Monoclinic BeAg2SiTe2Se2 from first principles

BeAg2SiTe2Se2 was modelled from BeAg2SiTe4 (I-4) by replacing 50% of the Te by Se in an ordered pattern.

How was it computed?
We optimised the atoms and lattice with plane-wave HSE06 in VASP, keeping the symmetry. For comparison we relaxed it with r2SCAN (VASP) and the machine-learned potential SevenNet-l3i5.

Computing times, on virtual CPUs of a shared Intel Xeon server
Method | k-points | One run
HSE06 (VASP) | 2×2×2 | 6.6 min on 1 CPU
r2SCAN (VASP) | 6×6×6 | 5 min on 2 CPUs
LAK (VASP) | 6×6×6 | 3.5 min on 6 CPUs
HLE17 (VASP) | 6×6×6 | 10 min on 1 CPU
SevenNet-l3i5 | n/a | under 1 s on 1 CPU
One run is the wall time to compute the 8-atom cell from scratch, at fixed geometry with those k-points, plus any analysis of its bands, orbitals and charges, which differs between methods. Semilocal runs correct the energies, forces and stresses of HSE06 (VASP) for a coarse k-mesh, and a single run's time leaves them out.

Spin-orbit coupling is left out of the properties listed below, though the crystal holds Te. Optical values are for the mean permittivity over polarisations, from direct transitions, broadened by 0.1 eV or more, and lack excitons, local fields and phonons. They have a k-mesh of their own (10×10×10), which can leave them a few per cent off. For HSE06 they come from its own bands, often on a coarser mesh. The onset of absorption is not the band gap. In tests on known crystals, it was typically 23% too low in PBEsol and 8% too low in r2SCAN, but 9% too high with the hybrid HSE06. In tests on transparent crystals, the index at 589 nm was typically 11% too high in PBEsol and 6% too high in r2SCAN, and 3 or 4% off with the hybrid HSE06. The HSE06 k-mesh is coarse, which can put its gap about 0.1 eV off.

Where are the atoms?
The crystal is monoclinic, C2 (No. 5), with a = 8.638 Å, b = 10.775 Å, c = 5.980 Å, β = 133.7°. Its sites are Be 2a (0, 0.5121, 0); Si 2b (0, 0.7414, 1/2); Ag 2a (0, 0.0106, 0), 2b (0, 0.2368, 1/2); Se 4c (0.311, 0.1209, 0.062); Te 4c (0.244, 0.3786, 0.455).

What is known of its stability?
At 0 K, PBEsol in the program VASP finds no imaginary vibration at the zone centre. Its HSE06 energy of mixing from BeAg2SiTe4 and BeAg2SiSe4 in the I-4 structure is +14 meV/atom.

What does the calculation predict?
Property | HSE06 | r2SCAN | SevenNet-l3i5
Band gap (eV) | 2.12 | 1.54 | n/a
Formation energy (eV/atom) | −0.377 | −0.328 | −0.283
Volume per atom (Å³) | 25.14 | 25.13 | 26.00
Onset of strong absorption (10 per μm), in eV | 2.97 | 2.38 | n/a
Reflectance at 589 nm (%) | 23.7 | 29.3 | n/a

In HSE06 the gap is direct; the valence edge is mainly Te p, Se p and Ag d. LDA in the program GPAW disagrees on the reflectance at 589 nm, giving 37.7%. PBEsol in the program VASP disagrees on the reflectance at 589 nm, giving 37.6%. The hybrid DD-RSH-CAM in the program VASP has no result, as it needs a permittivity, and no sound one was reached.